Relaxed structures: Pd

Films of Pd with (001) faces were cut to different thicknesses. Each has the bulk's composition, and bare surfaces. The in-plane lattice was held at the bulk's, and all atoms relaxed.

The (001) surface of Pd (Fm-3m), 7.7 Å film, relaxed in PBEsol (VASP):
4
Lattice="2.7384 0 0 0 2.7384 0 0 0 18.81" pbc="T T F"
Pd 1.369 1.369 6.541
Pd 0 0 8.444
Pd 1.369 1.369 10.366
Pd 0 0 12.269
